Ca2Cu3Ga (R-3m)

This crystal was modelled from Ca2Pd3Ga (R-3m) by replacing Pd by Cu.

How was it computed?
r2SCAN: meta-GGA DFT, gave the structure
HSE06: hybrid DFT, relaxed for itself
PBEsol: plane-wave DFT, relaxed for itself
SevenNet-l3i5: machine-learned potential, relaxed for itself

Computing times, on virtual CPUs of a shared AMD EPYC server
Method | k-points | One run
r2SCAN | 9×9×9 | 63 s on 1 CPU
PBEsol | 9×9×9 | 40 s on 1 CPU
r2SCAN+rVV10 | 9×9×9 | 28 s on 1 CPU
HSE06 | 7×7×7 | 34 s on 6 CPUs
SevenNet-l3i5 | n/a | under 1 s on 1 CPU
One run is the wall time to compute the 6-atom cell from scratch, at fixed geometry with those k-points, plus any analysis of its bands, orbitals and charges, which differs between methods.

HSE06 tends to make a metal's bands too wide and its moments too large, so a GGA is often nearer to measurement. The density of states is a broadened average over interpolated bands, and can be 20% or more from the value at the Fermi level itself.

Where are the atoms?
The crystal is trigonal (R-3m). Its primitive cell in extended XYZ format, in Å:
6
Lattice="2.6717 1.5425 4.3036 -2.6717 1.5425 4.3036 0 -3.085 4.3036" pbc="T T T"
Ca 0 0 4.847
Ca 0 0 8.064
Ga 0 0 0
Cu 0 -1.543 2.152
Cu 1.336 0.771 2.152
Cu -1.336 0.771 2.152

What does the calculation predict?
Property | r2SCAN | HSE06 | PBEsol | SevenNet-l3i5
Formation energy (eV/atom) | −0.202 | −0.182 | −0.206 | −0.235
Volume per atom (Å³) | 17.74 | 18.71 | 17.29 | 18.20
Bulk modulus (GPa) | 69 | 57 | 71 | 62
Density of states at E_F (states/eV per atom) | 0.51 | 0.49 | 0.53 | n/a
Shear modulus (GPa) | 31 | n/a | 33 | 25
Debye temperature from elasticity (K) | 310 | n/a | 319 | 279
Highest phonon at Γ (cm⁻¹) | n/a | 212 | 219 | 192

It has no band gap in r2SCAN. It has none in HSE06 either.

What is known of its stability?
At 0 K, PBEsol finds no imaginary vibration at the zone centre.